Relaxed structures: CdZnAsCl

One point defect at a time was put into CdZnAsCl: Zn vacancy; Cd-on-Zn antisite. The perfect cell has 28 atoms. Its lattice was held, and the atoms relaxed.

CdZnAsCl (R3m), relaxed in PBEsol (VASP):
{"group": "R3m", "cell": {"a": 4.131, "c": 20.676}, "sites": [["As", "3a", 0, 0, 0.8622], ["Cd", "3a", 0, 0, 0.9844], ["Cl", "3a", 0, 0, 0.379], ["Zn", "3a", 0, 0, 0.5243]]}

A neutral Zn vacancy in CdZnAsCl (R3m), 28-atom cell, spin-polarized, relaxed in PBEsol (VASP):
{"group": "R3", "cell": {"a": 10.929, "c": 20.676}, "sites": [["As", "3a", 0, 0, 0.7086], ["As", "9b", 0.0544, 0.8117, 0.3755], ["As", "9b", 0.1671, 0.4611, 0.7095], ["Cd", "3a", 0, 0, 0.5858], ["Cd", "9b", 0.0463, 0.8102, 0.2529], ["Cd", "9b", 0.1444, 0.4304, 0.5881], ["Cl", "3a", 0, 0, 0.1935], ["Cl", "9b", 0.0486, 0.8068, 0.8578], ["Cl", "9b", 0.1416, 0.4292, 0.1928], ["Zn", "9b", 0.0611, 0.8123, 0.7142], ["Zn", "9b", 0.1394, 0.4165, 0.0473]]}

A neutral Cd-on-Zn antisite in CdZnAsCl (R3m), 28-atom cell, relaxed in PBEsol (VASP):
{"group": "R3", "cell": {"a": 10.929, "c": 20.676}, "sites": [["As", "3a", 0, 0, 0.7089], ["As", "9b", 0.0412, 0.8062, 0.3763], ["As", "9b", 0.1323, 0.4136, 0.7079], ["Cd", "3a", 0, 0, 0.0511], ["Cd", "3a", 0, 0, 0.5866], ["Cd", "9b", 0.048, 0.8066, 0.2541], ["Cd", "9b", 0.1411, 0.4269, 0.5861], ["Cl", "3a", 0, 0, 0.1955], ["Cl", "9b", 0.0472, 0.8104, 0.859], ["Cl", "9b", 0.1464, 0.4286, 0.1915], ["Zn", "9b", 0.0416, 0.8077, 0.7139], ["Zn", "9b", 0.141, 0.4338, 0.0471]]}
